Relaxed structures: FeCoPtNi

A uniaxial stress strained FeCoPtNi along [010]. Positive strain is tensile. Indices refer to the conventional cell of the ordered crystal (Pmm2). The atoms and the rest of the lattice relaxed, so that the only stress is the imposed one.

FeCoPtNi (Pmm2), spin-polarized, relaxed in vdW-DF-C09 (SIESTA):
{"group": "Pmm2", "cell": {"a": 2.627, "b": 3.467, "c": 5.262}, "sites": [["Co", "1d", 0.5, 0.5, 0.7355], ["Fe", "1a", 0, 0, 0.4973], ["Ni", "1d", 0.5, 0.5, 0.269], ["Pt", "1a", 0, 0, 0.9982]]}

FeCoPtNi (Pmm2), -1.6% uniaxial strain along [010], spin-polarized, relaxed in PBEsol (VASP):
{"group": "Pmm2", "cell": {"a": 2.625, "b": 3.45, "c": 5.257}, "sites": [["Co", "1d", 0.5, 0.5, 0.7358], ["Fe", "1a", 0, 0, 0.4986], ["Ni", "1d", 0.5, 0.5, 0.2672], ["Pt", "1a", 0, 0, 0.9984]]}

FeCoPtNi (Pmm2), -1.6% uniaxial strain along [010], spin-polarized, relaxed in vdW-DF-C09 (SIESTA):
{"group": "Pmm2", "cell": {"a": 2.645, "b": 3.412, "c": 5.314}, "sites": [["Co", "1d", 0.5, 0.5, 0.7336], ["Fe", "1a", 0, 0, 0.4983], ["Ni", "1d", 0.5, 0.5, 0.2693], ["Pt", "1a", 0, 0, 0.9989]]}

FeCoPtNi (Pmm2), -0.8% uniaxial strain along [010], spin-polarized, relaxed in PBEsol (VASP):
{"group": "Pmm2", "cell": {"a": 2.618, "b": 3.478, "c": 5.236}, "sites": [["Co", "1d", 0.5, 0.5, 0.7368], ["Fe", "1a", 0, 0, 0.4984], ["Ni", "1d", 0.5, 0.5, 0.2665], ["Pt", "1a", 0, 0, 0.9983]]}

FeCoPtNi (Pmm2), -0.8% uniaxial strain along [010], spin-polarized, relaxed in vdW-DF-C09 (SIESTA):
{"group": "Pmm2", "cell": {"a": 2.636, "b": 3.44, "c": 5.288}, "sites": [["Co", "1d", 0.5, 0.5, 0.735], ["Fe", "1a", 0, 0, 0.4974], ["Ni", "1d", 0.5, 0.5, 0.269], ["Pt", "1a", 0, 0, 0.9986]]}

FeCoPtNi (Pmm2), +0.8% uniaxial strain along [010], spin-polarized, relaxed in PBEsol (VASP):
{"group": "Pmm2", "cell": {"a": 2.604, "b": 3.534, "c": 5.197}, "sites": [["Co", "1d", 0.5, 0.5, 0.7386], ["Fe", "1a", 0, 0, 0.498], ["Ni", "1d", 0.5, 0.5, 0.2652], ["Pt", "1a", 0, 0, 0.9981]]}

FeCoPtNi (Pmm2), +0.8% uniaxial strain along [010], spin-polarized, relaxed in vdW-DF-C09 (SIESTA):
{"group": "Pmm2", "cell": {"a": 2.622, "b": 3.495, "c": 5.249}, "sites": [["Co", "1d", 0.5, 0.5, 0.7359], ["Fe", "1a", 0, 0, 0.4981], ["Ni", "1d", 0.5, 0.5, 0.2676], ["Pt", "1a", 0, 0, 0.9984]]}

FeCoPtNi (Pmm2), +1.6% uniaxial strain along [010], spin-polarized, relaxed in PBEsol (VASP):
{"group": "Pmm2", "cell": {"a": 2.598, "b": 3.562, "c": 5.179}, "sites": [["Co", "1d", 0.5, 0.5, 0.7395], ["Fe", "1a", 0, 0, 0.4979], ["Ni", "1d", 0.5, 0.5, 0.2646], ["Pt", "1a", 0, 0, 0.9981]]}

FeCoPtNi (Pmm2), +1.6% uniaxial strain along [010], spin-polarized, relaxed in vdW-DF-C09 (SIESTA):
{"group": "Pmm2", "cell": {"a": 2.612, "b": 3.523, "c": 5.221}, "sites": [["Co", "1d", 0.5, 0.5, 0.7364], ["Fe", "1a", 0, 0, 0.4987], ["Ni", "1d", 0.5, 0.5, 0.2663], ["Pt", "1a", 0, 0, 0.9986]]}

FeCoPtNi (Pmm2), +1.6% uniaxial strain along [010], other dimensions held, spin-polarized, relaxed in PBEsol (VASP):
{"group": "Pmm2", "cell": {"a": 2.611, "b": 3.562, "c": 5.216}, "sites": [["Co", "1d", 0.5, 0.5, 0.7394], ["Fe", "1a", 0, 0, 0.4978], ["Ni", "1d", 0.5, 0.5, 0.2649], ["Pt", "1a", 0, 0, 0.998]]}

FeCoPtNi (Pmm2), +1.6% uniaxial strain along [010], other dimensions held, spin-polarized, relaxed in vdW-DF-C09 (SIESTA):
{"group": "Pmm2", "cell": {"a": 2.628, "b": 3.523, "c": 5.265}, "sites": [["Co", "1d", 0.5, 0.5, 0.7363], ["Fe", "1a", 0, 0, 0.4983], ["Ni", "1d", 0.5, 0.5, 0.267], ["Pt", "1a", 0, 0, 0.9984]]}
